Relaxed structures: InAlGa2P3As

In InAlGa2P3As, every P atom was replaced by N or Sb. Each began in the structure of InAlGa2P3As, and the atoms and the lattice relaxed within its symmetry.

InAlGa2P3As (Pm), relaxed in r2SCAN (our DFT code):
{"group": "Pm", "cell": {"a": 6.888, "b": 3.972, "c": 6.9, "beta": 109.46}, "sites": [["Al", "1a", 0.5026, 0, 0.0077], ["As", "1a", 0.3752, 0, 0.6259], ["Ga", "1a", 0.9932, 0, 0.4968], ["Ga", "1b", 0.5041, 0.5, 0.495], ["In", "1b", 0.0003, 0.5, 0.9993], ["P", "1a", 0.8642, 0, 0.1357], ["P", "1b", 0.3904, 0.5, 0.1298], ["P", "1b", 0.87, 0.5, 0.6098]]}

InAlGa2P3As (Pm), relaxed in r2SCAN-L (VASP):
{"group": "Pm", "cell": {"a": 6.891, "b": 3.971, "c": 6.902, "beta": 109.48}, "sites": [["Al", "1a", 0.5013, 0, 0.0073], ["As", "1a", 0.3759, 0, 0.6261], ["Ga", "1a", 0.9933, 0, 0.4966], ["Ga", "1b", 0.5058, 0.5, 0.4946], ["In", "1b", 0, 0.5, 0.0003], ["P", "1a", 0.862, 0, 0.1356], ["P", "1b", 0.3906, 0.5, 0.1292], ["P", "1b", 0.8711, 0.5, 0.6104]]}

InAlGa2N3As (Pm), relaxed in r2SCAN (our DFT code):
{"group": "Pm", "cell": {"a": 5.994, "b": 3.419, "c": 6.036, "beta": 108.66}, "sites": [["Al", "1a", 0.5191, 0, 0.0489], ["As", "1a", 0.3717, 0, 0.6351], ["Ga", "1a", 0.9612, 0, 0.481], ["Ga", "1b", 0.5261, 0.5, 0.471], ["In", "1b", 0.9981, 0.5, 0.9968], ["N", "1a", 0.8525, 0, 0.1368], ["N", "1b", 0.4042, 0.5, 0.1287], ["N", "1b", 0.867, 0.5, 0.6017]]}

InAlGa2N3As (Pm), relaxed in PBEsol (our DFT code):
{"group": "Pm", "cell": {"a": 6.013, "b": 3.39, "c": 6.06, "beta": 108.77}, "sites": [["Al", "1a", 0.5202, 0, 0.051], ["As", "1a", 0.3702, 0, 0.6371], ["Ga", "1a", 0.9597, 0, 0.4792], ["Ga", "1b", 0.5276, 0.5, 0.4696], ["In", "1b", 0.9987, 0.5, 0.9957], ["N", "1a", 0.8534, 0, 0.1363], ["N", "1b", 0.4032, 0.5, 0.1293], ["N", "1b", 0.867, 0.5, 0.6018]]}

InAlGa2N3As (Pm), relaxed in r2SCAN-L (VASP):
{"group": "Pm", "cell": {"a": 6.02, "b": 3.417, "c": 6.065, "beta": 108.74}, "sites": [["Al", "1a", 0.5196, 0, 0.049], ["As", "1a", 0.3712, 0, 0.6365], ["Ga", "1a", 0.9606, 0, 0.48], ["Ga", "1b", 0.5265, 0.5, 0.4712], ["In", "1b", 0.9982, 0.5, 0.9963], ["N", "1a", 0.8513, 0, 0.1363], ["N", "1b", 0.4058, 0.5, 0.1289], ["N", "1b", 0.8669, 0.5, 0.6018]]}

InAlGa2Sb3As (Pm), relaxed in r2SCAN (our DFT code):
{"group": "Pm", "cell": {"a": 7.525, "b": 4.345, "c": 7.525, "beta": 109.41}, "sites": [["Al", "1a", 0.4916, 0, 0.982], ["As", "1a", 0.3743, 0, 0.6232], ["Ga", "1a", 0.0146, 0, 0.5067], ["Ga", "1b", 0.4927, 0.5, 0.5074], ["In", "1b", 0.0017, 0.5, 0.0018], ["Sb", "1a", 0.8638, 0, 0.136], ["Sb", "1b", 0.3888, 0.5, 0.1289], ["Sb", "1b", 0.8725, 0.5, 0.6141]]}

InAlGa2Sb3As (Pm), relaxed in PBEsol (our DFT code):
{"group": "Pm", "cell": {"a": 7.491, "b": 4.33, "c": 7.496, "beta": 109.35}, "sites": [["Al", "1a", 0.0197, 0, 0.5095], ["As", "1a", 0.3786, 0, 0.6259], ["Ga", "1a", 0.4925, 0, 0.9848], ["Ga", "1b", 0.4917, 0.5, 0.507], ["In", "1b", 0.9977, 0.5, 0.9977], ["Sb", "1a", 0.8637, 0, 0.137], ["Sb", "1b", 0.3858, 0.5, 0.1277], ["Sb", "1b", 0.8704, 0.5, 0.6104]]}
